Relaxed structures: Ti3MoRuCo

The amount of Ta in strained Ti3MoRuCo was varied, by putting it in place of one Ti atom (next to 4 Mo and 4 Ru) in cells of 24 and 12 atoms. In each cell the atoms and the lattice normal to the strained plane relaxed.

Ti3MoRuCo (P4mm), under +0.5% of biaxial strain in the (001) plane, spin-polarized, relaxed in PBE (VASP):
{"group": "P4mm", "cell": {"a": 3.093, "c": 9.195}, "sites": [["Co", "1b", 0.5, 0.5, 0.8281], ["Mo", "1b", 0.5, 0.5, 0.1621], ["Ru", "1b", 0.5, 0.5, 0.5097], ["Ti", "1a", 0, 0, 0.3364], ["Ti", "1a", 0, 0, 0.671], ["Ti", "1a", 0, 0, 0.9927]]}

Ti3MoRuCo (P4mm), under +0.5% of biaxial strain in the (001) plane, spin-polarized, relaxed in SCAN (VASP):
{"group": "P4mm", "cell": {"a": 3.093, "c": 9.121}, "sites": [["Co", "1b", 0.5, 0.5, 0.8281], ["Mo", "1b", 0.5, 0.5, 0.1626], ["Ru", "1b", 0.5, 0.5, 0.5095], ["Ti", "1a", 0, 0, 0.3375], ["Ti", "1a", 0, 0, 0.6699], ["Ti", "1a", 0, 0, 0.9923]]}

Ta substituting for Ti (next to 4 Mo and 4 Ru) in Ti3MoRuCo (P4mm), under +0.5% of biaxial strain in the (001) plane, 8.33% Ta, spin-polarized, relaxed in PBE (VASP):
{"group": "I4mm", "cell": {"a": 6.187, "c": 18.451}, "sites": [["Co", "8c", 0.2499, 0.2499, 0.4138], ["Mo", "8c", 0.2487, 0.2487, 0.5805], ["Ru", "8c", 0.2493, 0.2493, 0.7553], ["Ta", "2a", 0, 0, 0.1669], ["Ti", "2a", 0, 0, 0.3364], ["Ti", "2a", 0, 0, 0.4961], ["Ti", "2a", 0, 0, 0.6686], ["Ti", "2a", 0, 0, 0.8366], ["Ti", "2a", 0, 0, 0.9961], ["Ti", "4b", 0, 0.5, 0.1679], ["Ti", "4b", 0, 0.5, 0.3362], ["Ti", "4b", 0, 0.5, 0.4963]]}

Ta substituting for Ti (next to 4 Mo and 4 Ru) in Ti3MoRuCo (P4mm), under +0.5% of biaxial strain in the (001) plane, 16.7% Ta, spin-polarized, relaxed in PBE (VASP):
12
Lattice="3.0933 -3.0933 0 3.0933 3.0933 0 -3.0933 0 9.2459" pbc="T T T"
Mo 1.547 -1.547 1.479
Mo 1.547 1.547 1.479
Ta 0 0 3.092
Ti 3.093 0 3.096
Ru 1.547 -1.547 4.726
Ru 1.547 1.547 4.726
Ti 0 0 6.241
Ti 3.093 0 6.227
Co 1.547 -1.547 7.648
Co 1.547 1.547 7.648
Ti 0 0 9.182
Ti 3.093 0 9.174

Ta substituting for Ti (next to 4 Mo and 4 Ru) in Ti3MoRuCo (P4mm), under +0.5% of biaxial strain in the (001) plane, 16.7% Ta, spin-polarized, relaxed in SCAN (VASP):
12
Lattice="3.0933 -3.0933 0 3.0933 3.0933 0 -3.0933 0 9.1605" pbc="T T T"
Mo 1.547 -1.547 1.483
Mo 1.547 1.547 1.483
Ta 0 0 3.061
Ti 3.093 0 3.074
Ru 1.547 -1.547 4.673
Ru 1.547 1.547 4.673
Ti 0 0 6.162
Ti 3.093 0 6.156
Co 1.547 -1.547 7.585
Co 1.547 1.547 7.585
Ti 0 0 9.096
Ti 3.093 0 9.091
